Computed properties of TaV5W4 (P4/mmm)

The starting structure is a calculated one from the Alexandria database (agm006120543).

Method
Structure relaxed by r2SCAN in our DFT code. Also run on that structure: the hybrid HSE06 (our DFT code). Relaxed separately: PBEsol (our DFT code) and the machine-learned potential PET-MAD-S 1.6.

Computing times, on virtual CPUs of a shared AMD EPYC server
Method | k-points | One run
r2SCAN (our DFT code) | 10×10×2 | 54 s on 1 CPU
r2SCAN (VASP) | 10×10×2 | not given
PBEsol (our DFT code) | 10×10×2 | 32 s on 1 CPU
r2SCAN+SOC (our DFT code) | 10×10×2 | 60 s on 2 CPUs
HSE06 (our DFT code) | 10×10×2 | 48 s on 6 CPUs
PET-MAD-S 1.6 | n/a | under 1 s on 1 CPU
One run is the wall time to compute the 10-atom cell from scratch, at fixed geometry with those k-points, plus any analysis of its bands, orbitals and charges, which differs between methods.

HSE06 tends to make a metal's bands too wide and its moments too large, so a GGA is often nearer to measurement. The density of states is a broadened average over interpolated bands, and can be 20% or more from the value at the Fermi level itself.

Structure
data_TaV5W4
_symmetry_space_group_name_H-M 'P4/mmm'
_symmetry_Int_Tables_number 123
_cell_length_a 3.077
_cell_length_b 3.077
_cell_length_c 15.487
_cell_angle_alpha 90
_cell_angle_beta 90
_cell_angle_gamma 90
loop_
_atom_site_label
_atom_site_fract_x
_atom_site_fract_y
_atom_site_fract_z
V1 0.5 0.5 0.5
V2 0.5 0.5 0.107
V3 0.5 0.5 0.3029
Ta1 0 0 0
W1 0 0 0.2029
W2 0 0 0.4012

Properties
Property | r2SCAN | HSE06 | PBEsol | PET-MAD-S 1.6
Formation energy (eV/atom) | −0.060 | n/a | −0.063 | −0.115
Volume per atom (Å³) | 14.66 | n/a | 14.39 | 14.86
Bulk modulus (GPa) | n/a | n/a | 248 | 196
Density of states at E_F (states/eV per atom) | 0.99 | 0.84 | 0.98 | n/a
Highest phonon at Γ (cm⁻¹) | n/a | n/a | 320 | 299

It has no band gap in r2SCAN, and the states at the Fermi level are mainly V d and W d. It has none in HSE06 either.

Stability
At 0 K, PBEsol finds no imaginary vibration at the zone centre.